Relaxed structures: In2TeMoO8

Films of In2TeMoO8 were cut with (010) or (100) faces. Each has the bulk's composition, and bare surfaces. Indices refer to the conventional cell of the ordered crystal (Cmmm). The in-plane lattice was held at the bulk's, and all atoms relaxed.

In2TeMoO8 (Cmmm), relaxed in PBEsol:
{"group": "Cmmm", "cell": {"a": 6.732, "b": 6.921, "c": 6.461}, "sites": [["In", "4k", 0, 0, 0.2458], ["Mo", "2b", 0, 0.5, 0], ["O", "4g", 0.2153, 0, 0], ["O", "4h", 0.1991, 0, 0.5], ["O", "8n", 0, 0.3175, 0.2311], ["Te", "2c", 0, 0.5, 0.5]]}

In2TeMoO8 (Cmmm), relaxed in r2SCAN+SOC:
{"group": "Cmmm", "cell": {"a": 6.681, "b": 6.869, "c": 6.432}, "sites": [["In", "4k", 0, 0, 0.2472], ["Mo", "2b", 0, 0.5, 0], ["O", "4g", 0.2153, 0, 0], ["O", "4h", 0.2044, 0, 0.5], ["O", "8n", 0, 0.3187, 0.248], ["Te", "2c", 0, 0.5, 0.5]]}

The (010) surface of In2TeMoO8 (Cmmm), 10.4 Å film, relaxed in r2SCAN:
36
Lattice="6.4308 0 0 0 6.6815 0 0 0 22.4463" pbc="T T F"
O 1.589 0 6.586
O 4.842 0 6.586
O 3.215 2.04 7.458
O 3.215 4.642 7.458
O 0 1.973 7.559
O 0 4.709 7.559
Mo 0 0 7.732
Te 3.215 0 7.697
In 1.599 3.341 7.797
In 4.832 3.341 7.797
O 1.279 0 9.097
O 5.152 0 9.097
O 1.594 3.341 9.961
O 4.837 3.341 9.961
In 1.571 0 11.223
In 4.86 0 11.223
O 3.215 1.35 11.223
O 0 1.481 11.223
Mo 0 3.341 11.223
Te 3.215 3.341 11.223
O 0 5.2 11.223
O 3.215 5.331 11.223
O 1.594 3.341 12.486
O 4.837 3.341 12.486
O 1.279 0 13.349
O 5.152 0 13.349
In 1.599 3.341 14.649
In 4.832 3.341 14.649
Mo 0 0 14.714
Te 3.215 0 14.749
O 0 1.973 14.888
O 0 4.709 14.888
O 3.215 2.04 14.988
O 3.215 4.642 14.988
O 1.589 0 15.86
O 4.842 0 15.86

The (010) surface of In2TeMoO8 (Cmmm), 10.4 Å film, relaxed in PBEsol:
36
Lattice="6.4615 0 0 0 6.7319 0 0 0 22.4463" pbc="T T F"
O 1.573 0 6.587
O 4.889 0 6.587
O 0 1.986 7.548
O 3.231 2.059 7.503
O 0 4.746 7.548
O 3.231 4.673 7.503
Mo 0 0 7.702
Te 3.231 0 7.743
In 1.597 3.366 7.802
In 4.864 3.366 7.802
O 1.296 0 9.084
O 5.165 0 9.084
O 1.524 3.366 9.957
O 4.937 3.366 9.957
In 1.574 0 11.223
In 4.888 0 11.223
O 3.231 1.34 11.223
O 0 1.493 11.223
Mo 0 3.366 11.223
Te 3.231 3.366 11.223
O 0 5.239 11.223
O 3.231 5.392 11.223
O 1.524 3.366 12.489
O 4.937 3.366 12.489
O 1.296 0 13.362
O 5.165 0 13.362
In 1.597 3.366 14.645
In 4.864 3.366 14.645
Mo 0 0 14.745
Te 3.231 0 14.703
O 0 1.986 14.898
O 3.231 2.059 14.943
O 0 4.746 14.898
O 3.231 4.673 14.943
O 1.573 0 15.86
O 4.889 0 15.86

The (010) surface of In2TeMoO8 (Cmmm), 10.4 Å film, relaxed in r2SCAN+SOC:
36
Lattice="6.4318 0 0 0 6.6809 0 0 0 22.4463" pbc="T T F"
O 1.589 0 6.586
O 4.843 0 6.586
O 3.216 2.04 7.456
O 3.216 4.641 7.456
O 0 1.973 7.559
O 0 4.708 7.559
Mo 0 0 7.733
Te 3.216 0 7.695
In 1.599 3.34 7.797
In 4.832 3.34 7.797
O 1.279 0 9.098
O 5.153 0 9.098
O 1.595 3.34 9.96
O 4.837 3.34 9.96
In 1.571 0 11.223
In 4.861 0 11.223
O 3.216 1.35 11.223
O 0 1.481 11.223
Mo 0 3.34 11.223
Te 3.216 3.34 11.223
O 0 5.2 11.223
O 3.216 5.331 11.223
O 1.595 3.34 12.486
O 4.837 3.34 12.486
O 1.279 0 13.349
O 5.153 0 13.349
In 1.599 3.34 14.649
In 4.832 3.34 14.649
Mo 0 0 14.713
Te 3.216 0 14.751
O 0 1.973 14.887
O 0 4.708 14.887
O 3.216 2.04 14.99
O 3.216 4.641 14.99
O 1.589 0 15.861
O 4.843 0 15.861

The (100) surface of In2TeMoO8 (Cmmm), 10.1 Å film, relaxed in r2SCAN:
36
Lattice="6.4308 0 0 0 6.8689 0 0 0 22.6302" pbc="T T F"
O 0 3.434 6.537
O 3.215 3.434 6.633
In 1.572 3.434 7.746
In 4.859 3.434 7.746
Te 3.215 0 7.823
O 1.42 1.21 7.927
O 5.011 1.21 7.927
O 1.42 5.659 7.927
O 5.011 5.659 7.927
Mo 0 0 8.264
O 3.215 3.434 9.398
O 0 3.434 9.48
O 3.215 0 9.739
O 0 0 10.04
In 1.707 0 11.315
In 4.723 0 11.315
O 1.66 2.138 11.315
O 4.771 2.138 11.315
Mo 0 3.434 11.315
Te 3.215 3.434 11.315
O 1.66 4.73 11.315
O 4.771 4.73 11.315
O 0 0 12.59
O 3.215 0 12.891
O 0 3.434 13.15
O 3.215 3.434 13.232
Mo 0 0 14.366
O 1.42 1.21 14.703
O 5.011 1.21 14.703
O 1.42 5.659 14.703
O 5.011 5.659 14.703
Te 3.215 0 14.807
In 1.572 3.434 14.884
In 4.859 3.434 14.884
O 3.215 3.434 15.997
O 0 3.434 16.093

The (100) surface of In2TeMoO8 (Cmmm), 10.1 Å film, relaxed in PBEsol:
36
Lattice="6.4615 0 0 0 6.9205 0 0 0 22.6302" pbc="T T F"
O 0 3.46 6.553
O 3.231 3.46 6.629
Te 3.231 0 7.835
In 1.582 3.46 7.757
In 4.879 3.46 7.757
O 1.417 1.213 7.905
O 5.045 1.213 7.905
O 1.417 5.707 7.905
O 5.045 5.707 7.905
Mo 0 0 8.246
O 3.231 3.46 9.356
O 0 3.46 9.475
O 3.231 0 9.766
O 0 0 10.025
In 1.701 0 11.315
In 4.761 0 11.315
O 1.606 2.159 11.315
O 4.855 2.159 11.315
Mo 0 3.46 11.315
Te 3.231 3.46 11.315
O 1.606 4.761 11.315
O 4.855 4.761 11.315
O 0 0 12.605
O 3.231 0 12.864
O 0 3.46 13.155
O 3.231 3.46 13.274
Mo 0 0 14.384
O 1.417 1.213 14.725
O 5.045 1.213 14.725
O 1.417 5.707 14.725
O 5.045 5.707 14.725
Te 3.231 0 14.795
In 1.582 3.46 14.874
In 4.879 3.46 14.874
O 3.231 3.46 16.001
O 0 3.46 16.077

The (100) surface of In2TeMoO8 (Cmmm), 10.1 Å film, relaxed in r2SCAN+SOC:
36
Lattice="6.4318 0 0 0 6.869 0 0 0 22.6302" pbc="T T F"
O 0 3.434 6.537
O 3.216 3.434 6.634
In 1.571 3.434 7.745
In 4.86 3.434 7.745
Te 3.216 0 7.822
O 1.42 1.211 7.928
O 5.012 1.211 7.928
O 1.42 5.658 7.928
O 5.012 5.658 7.928
Mo 0 0 8.265
O 3.216 3.434 9.399
O 0 3.434 9.48
O 3.216 0 9.74
O 0 0 10.041
In 1.708 0 11.315
In 4.724 0 11.315
O 1.659 2.139 11.315
O 4.773 2.139 11.315
Mo 0 3.434 11.315
Te 3.216 3.434 11.315
O 1.659 4.73 11.315
O 4.773 4.73 11.315
O 0 0 12.589
O 3.216 0 12.89
O 0 3.434 13.15
O 3.216 3.434 13.231
Mo 0 0 14.366
O 1.42 1.211 14.702
O 5.012 1.211 14.702
O 1.42 5.658 14.702
O 5.012 5.658 14.702
Te 3.216 0 14.808
In 1.571 3.434 14.886
In 4.86 3.434 14.886
O 3.216 3.434 15.997
O 0 3.434 16.093
